Relaxed structures: CaTiO3

Shear strain was applied to CaTiO3 between [100] and [001]. The strain is the decrease of the right angle between them, in hundredths of a radian. Only the atoms relaxed in the strained cells.

CaTiO3 (I4/mcm), +0.75% shear strain between [100] and [001], relaxed in HSE06 (VASP):
{"group": "C2/c", "cell": {"a": 9.394, "b": 5.362, "c": 5.362, "beta": 124.37}, "sites": [["Ca", "4e", 0, 0.2499, 0.75], ["O", "4e", 0, 0.2523, 0.25], ["O", "8f", 0.2489, 0.0556, 0.1933], ["Ti", "4d", 0.25, 0.25, 0.5]]}

CaTiO3 (I4/mcm), +0.75% shear strain between [100] and [001], relaxed in PBEsol (GPAW):
{"group": "C2/c", "cell": {"a": 9.402, "b": 5.349, "c": 5.349, "beta": 124.24}, "sites": [["Ca", "4e", 0, 0.2492, 0.75], ["O", "4e", 0, 0.2502, 0.25], ["O", "8f", 0.2498, 0.0609, 0.1889], ["Ti", "4d", 0.25, 0.25, 0.5]]}

CaTiO3 (I4/mcm), +0.75% shear strain between [100] and [001], relaxed in r2SCAN (VASP):
{"group": "C2/c", "cell": {"a": 9.433, "b": 5.372, "c": 5.372, "beta": 124.29}, "sites": [["Ca", "4e", 0, 0.2494, 0.75], ["O", "4e", 0, 0.2507, 0.25], ["O", "8f", 0.2496, 0.058, 0.1916], ["Ti", "4d", 0.25, 0.25, 0.5]]}

CaTiO3 (I4/mcm), +1.5% shear strain between [100] and [001], relaxed in HSE06 (VASP):
{"group": "C2/c", "cell": {"a": 9.361, "b": 5.362, "c": 5.362, "beta": 124.08}, "sites": [["Ca", "4e", 0, 0.2493, 0.75], ["O", "4e", 0, 0.2528, 0.25], ["O", "8f", 0.2486, 0.0556, 0.193], ["Ti", "4d", 0.25, 0.25, 0.5]]}

CaTiO3 (I4/mcm), +1.5% shear strain between [100] and [001], relaxed in PBEsol (GPAW):
{"group": "C2/c", "cell": {"a": 9.369, "b": 5.349, "c": 5.349, "beta": 123.95}, "sites": [["Ca", "4e", 0, 0.2484, 0.75], ["O", "4e", 0, 0.2502, 0.25], ["O", "8f", 0.2496, 0.0609, 0.1887], ["Ti", "4d", 0.25, 0.25, 0.5]]}

CaTiO3 (I4/mcm), +1.5% shear strain between [100] and [001], relaxed in r2SCAN (VASP):
{"group": "C2/c", "cell": {"a": 9.4, "b": 5.372, "c": 5.372, "beta": 123.99}, "sites": [["Ca", "4e", 0, 0.2486, 0.75], ["O", "4e", 0, 0.2508, 0.25], ["O", "8f", 0.2494, 0.0579, 0.1915], ["Ti", "4d", 0.25, 0.25, 0.5]]}

CaTiO3 (I4/mcm), +2.25% shear strain between [100] and [001], relaxed in HSE06 (VASP):
{"group": "C2/c", "cell": {"a": 9.328, "b": 5.362, "c": 5.362, "beta": 123.79}, "sites": [["Ca", "4e", 0, 0.2493, 0.75], ["O", "4e", 0, 0.2556, 0.25], ["O", "8f", 0.2473, 0.0554, 0.192], ["Ti", "4d", 0.25, 0.25, 0.5]]}

CaTiO3 (I4/mcm), +2.25% shear strain between [100] and [001], relaxed in PBEsol (GPAW):
{"group": "C2/c", "cell": {"a": 9.336, "b": 5.349, "c": 5.349, "beta": 123.66}, "sites": [["Ca", "4e", 0, 0.2476, 0.75], ["O", "4e", 0, 0.2503, 0.25], ["O", "8f", 0.2494, 0.0608, 0.1886], ["Ti", "4d", 0.25, 0.25, 0.5]]}

CaTiO3 (I4/mcm), +2.25% shear strain between [100] and [001], relaxed in r2SCAN (VASP):
{"group": "C2/c", "cell": {"a": 9.367, "b": 5.372, "c": 5.373, "beta": 123.7}, "sites": [["Ca", "4e", 0, 0.248, 0.75], ["O", "4e", 0, 0.2515, 0.25], ["O", "8f", 0.249, 0.0579, 0.191], ["Ti", "4d", 0.25, 0.25, 0.5]]}
